Relaxed structures: TiWN2

One point defect at a time was put into TiWN2: W vacancy; Ti-on-W antisite. The perfect cell has 32 atoms. Its lattice was held, and the atoms relaxed.

A neutral W vacancy in TiWN2 (Pmm2), 32-atom cell, relaxed in r2SCAN (VASP):
{"group": "Fmm2", "cell": {"a": 11.16, "b": 11.451, "c": 9.898}, "sites": [["N", "8d", 0.1242, 0, 0.1657], ["N", "8d", 0.1311, 0, 0.6781], ["N", "16e", 0.1217, 0.2485, 0.6632], ["N", "16e", 0.1252, 0.1236, 0.9173], ["N", "16e", 0.1284, 0.1326, 0.4138], ["Ti", "8c", 0, 0.1192, 0.747], ["Ti", "8c", 0, 0.1291, 0.2502], ["Ti", "16e", 0.2498, 0.1246, 0.2499], ["W", "4a", 0, 0, 0.0031], ["W", "8b", 0.25, 0.25, 0.4993], ["W", "8c", 0, 0.2489, 0.4977], ["W", "8d", 0.2396, 0, 0.504]]}

A neutral W vacancy in TiWN2 (Pmm2), 32-atom cell, relaxed in PBEsol (VASP):
{"group": "Fmm2", "cell": {"a": 11.094, "b": 11.379, "c": 9.837}, "sites": [["N", "8d", 0.1247, 0, 0.1651], ["N", "8d", 0.1309, 0, 0.6783], ["N", "16e", 0.122, 0.2489, 0.6641], ["N", "16e", 0.1254, 0.1237, 0.917], ["N", "16e", 0.1284, 0.1326, 0.4137], ["Ti", "8c", 0, 0.1196, 0.7462], ["Ti", "8c", 0, 0.1283, 0.2504], ["Ti", "16e", 0.2498, 0.1248, 0.2496], ["W", "4a", 0, 0, 0.0028], ["W", "8b", 0.25, 0.25, 0.4998], ["W", "8c", 0, 0.2485, 0.4984], ["W", "8d", 0.2396, 0, 0.5037]]}

A neutral Ti-on-W antisite in TiWN2 (Pmm2), 32-atom cell, spin-polarized, relaxed in r2SCAN (VASP):
{"group": "Fmm2", "cell": {"a": 11.16, "b": 11.451, "c": 9.898}, "sites": [["N", "8d", 0.1246, 0, 0.1653], ["N", "8d", 0.1265, 0, 0.6662], ["N", "16e", 0.1248, 0.2498, 0.6654], ["N", "16e", 0.1254, 0.1243, 0.9158], ["N", "16e", 0.1262, 0.1259, 0.4172], ["Ti", "4a", 0, 0, 0.5058], ["Ti", "8c", 0, 0.1248, 0.7485], ["Ti", "8c", 0, 0.1272, 0.2481], ["Ti", "16e", 0.2498, 0.1246, 0.2496], ["W", "4a", 0, 0, 0.0018], ["W", "8b", 0.25, 0.25, 0.0013], ["W", "8c", 0, 0.2497, 0.5017], ["W", "8d", 0.248, 0, 0.5025]]}

A neutral Ti-on-W antisite in TiWN2 (Pmm2), 32-atom cell, spin-polarized, relaxed in PBEsol (VASP) (doubtful):
{"group": "Fmm2", "cell": {"a": 11.094, "b": 11.379, "c": 9.837}, "sites": [["N", "8d", 0.1246, 0, 0.1656], ["N", "8d", 0.1263, 0, 0.6664], ["N", "16e", 0.1248, 0.2498, 0.6653], ["N", "16e", 0.1254, 0.1242, 0.9158], ["N", "16e", 0.1257, 0.1257, 0.417], ["Ti", "4a", 0, 0, 0.5058], ["Ti", "8c", 0, 0.1249, 0.7484], ["Ti", "8c", 0, 0.1271, 0.2483], ["Ti", "16e", 0.2498, 0.1249, 0.2494], ["W", "4a", 0, 0, 0.0021], ["W", "8b", 0.25, 0.25, 0.0011], ["W", "8c", 0, 0.2497, 0.5014], ["W", "8d", 0.2477, 0, 0.503]]}
